Relaxed structures: SrHfO3

Hydrostatic pressure was applied to SrHfO3. The atoms and the lattice relaxed at each pressure.

SrHfO3 (R3m), unstable to distortion according to a learned potential, relaxed in PBEsol (Quantum ESPRESSO) (doubtful):
{"group": "R3m", "cell": {"a": 5.801, "c": 7.139}, "sites": [["Hf", "3a", 0, 0, 0.4974], ["O", "9b", 0.0064, 0.5032, 0.9861], ["Sr", "3a", 0, 0, 0.0153]]}

SrHfO3 (R3m), at 5 GPa, relaxed in PBEsol (Quantum ESPRESSO) (doubtful):
{"group": "R3m", "cell": {"a": 5.751, "c": 7.059}, "sites": [["Hf", "3a", 0, 0, 0.497], ["O", "9b", 0.0051, 0.5025, 0.9884], ["Sr", "3a", 0, 0, 0.0088]]}

SrHfO3 (R3m), at 10 GPa, relaxed in PBEsol (Quantum ESPRESSO) (doubtful):
{"group": "R3m", "cell": {"a": 5.707, "c": 6.989}, "sites": [["Hf", "3a", 0, 0, 0.5061], ["O", "9b", 0.0005, 0.5003, 0.0052], ["Sr", "3a", 0, 0, 0.0071]]}

SrHfO3 (R3m), at 20 GPa, relaxed in PBEsol (Quantum ESPRESSO) (doubtful):
{"group": "R3m", "cell": {"a": 5.626, "c": 6.891}, "sites": [["Hf", "3a", 0, 0, 0.5059], ["O", "9b", 0.0002, 0.5001, 0.0056], ["Sr", "3a", 0, 0, 0.0062]]}
